Crystal record: MoAu2Cu (P4mm)

MoAu2Cu was modelled from TaAu2Cu (P4mm) by replacing Ta by Mo.

Method
r2SCAN: meta-GGA DFT (our DFT code), gave the structure
PBEsol: plane-wave DFT (our DFT code), relaxed for itself

Computing times, on virtual CPUs of a shared AMD EPYC server
Method | k-points | One run
r2SCAN (our DFT code) | 13×13×5 | 53 s on 1 CPU
r2SCAN (VASP) | 13×13×5 | not given
PBEsol (our DFT code) | 13×13×5 | 36 s on 1 CPU
MS-PBEl (VASP) | 13×13×5 | not given
MS2 (GPAW) | 13×13×5 | not given
HSE06 (our DFT code) | 11×11×4 | 44 s on 4 CPUs
PBEsol+DMFT (w2dynamics) | 20×20×6 | not given
One run is the wall time to compute the 4-atom cell from scratch, at fixed geometry with those k-points, plus any analysis of its bands, orbitals and charges, which differs between methods. DMFT's k-points and times are for primitive cells, which can have fewer atoms, and one run covers its bands and all the iterations of its loop.

The plasma energy is the unscreened one, from the bands' slopes on the Fermi surface, which was sampled on a fine grid of its own, and not on the k-mesh. It is not the plasmon's energy, which is shifted by transitions between bands. Among metals that have been measured, Drude fits to optical data mostly come within 10% of such values for simple and noble metals. They are up to about 40% lower for transition metals and their compounds, and lower still for strongly correlated ones. The mean over directions is a root mean square, and can be far from the value in any one direction: here the values in the basal plane and along c differ by a factor of up to 1.6. Spin-orbit coupling can matter with Au: in tests on metals with 5d elements, it lowered the plasma energy by 5% typically and 17% at most. The product ρλ of resistivity and mean free path follows from the Fermi surface alone, which was sampled on a fine grid of its own, and not on the k-mesh. It assumes one mean free path λ for all electrons, and gives neither ρ nor λ by itself. The smaller it is, the less resistivity a thin film's or wire's surfaces add. As a guide to real films it is rough: among metals that have been measured, fits to resistivity against thickness match it for some, and are larger for most, at times tenfold. The mean over directions is a harmonic one, and can be far from the value in any one direction: here the values in the basal plane and along c differ by a factor of up to 2.3. Spin-orbit coupling can matter with Au: in tests on W and Pt, it raised ρλ by 10 to 25%.

Structure
The crystal is tetragonal (P4mm). Its primitive cell in extended XYZ format, in Å:
4
Lattice="2.7752 0 0 0 2.7752 0 0 0 8.0309" pbc="T T T"
Cu 1.388 1.388 1.818
Mo 0 0 0.012
Au 0 0 3.675
Au 1.388 1.388 5.954

Properties
Property | Method and value
Formation energy (eV/atom) | r2SCAN gives 0.142, PBEsol gives 0.116
Volume per atom (Å³) | r2SCAN gives 15.46, PBEsol gives 15.11
Drude plasma energy (mean over directions), in eV | r2SCAN gives 5.14, PBEsol gives 5.38
Resistivity times mean free path, ρλ (mean over directions), in 10⁻¹⁶ Ω m² | r2SCAN gives 11.1, PBEsol gives 10.3

It has no band gap in r2SCAN. It has none in HSE06 either. The force field EAM has no result, as it relaxes the crystal to another structure. Dynamical mean-field theory (PBEsol+DMFT in w2dynamics; U = 3.2 eV and J = 0.53 eV on Mo d) describes the paramagnet at 600 K. Such results depend on U and J. The paramagnet is a Fermi liquid. It has a mass enhancement of 1.1 and no large unscreened d moment.

Stability
At 0 K, PBEsol finds an imaginary vibration in a supercell of 576 atoms, which may only come from too few k-points. In r2SCAN it is unstable against its elements.